Relaxed structures: CoPd5I2

Sheets with different numbers of (001) layers were taken from layered CoPd5I2, stacked as in the bulk. Indices refer to the conventional cell of the ordered crystal (I4/mmm). Each sheet stands free in vacuum, and its atoms and in-plane lattice relaxed.

A sheet of CoPd5I2 (I4/mmm), 1 layer, spin-polarized, relaxed in rVV10:
8
Lattice="4.0286 0 0 0 4.0286 0 0 0 20.5705" pbc="T T F"
I 0 0 6.454
Pd 2.014 0 8.441
Pd 0 2.014 8.441
Pd 0 0 10.285
Co 2.014 2.014 10.285
Pd 2.014 0 12.129
Pd 0 2.014 12.129
I 0 0 14.116

A sheet of CoPd5I2 (I4/mmm), 2 layers, spin-polarized, relaxed in rVV10:
16
Lattice="4.0394 0 0 0 4.0394 0 0 0 30.7192" pbc="T T F"
I 0 0 6.456
Pd 2.02 0 8.434
Pd 0 2.02 8.434
Pd 0 0 10.271
Co 2.02 2.02 10.268
Pd 2.02 0 12.111
Pd 0 2.02 12.111
I 0 0 14.074
I 2.02 2.02 16.645
Pd 2.02 0 18.608
Pd 0 2.02 18.608
Pd 2.02 2.02 20.448
Co 0 0 20.451
Pd 2.02 0 22.285
Pd 0 2.02 22.285
I 2.02 2.02 24.263
